Relaxed structures: YHfFe4

In YHfFe4, every Hf atom was replaced by Ti, Zr or Nb. Each began in the structure of YHfFe4, and the atoms and the lattice relaxed within its symmetry.

YZrFe4 (F-43m), spin-polarized, relaxed in PBEsol (GPAW):
{"group": "F-43m", "cell": {"a": 7.042}, "sites": [["Fe", "16e", 0.1246, 0.1246, 0.1246], ["Y", "4b", 0, 0, 0.5], ["Zr", "4d", 0.25, 0.25, 0.75]]}

YTiFe4 (F-43m), held on the lattice of YHfFe4, spin-polarized, relaxed in PBEsol (GPAW) (doubtful):
{"group": "F-43m", "cell": {"a": 7.027}, "sites": [["Fe", "16e", 0.1243, 0.1243, 0.1243], ["Ti", "4d", 0.25, 0.25, 0.75], ["Y", "4b", 0, 0, 0.5]]}
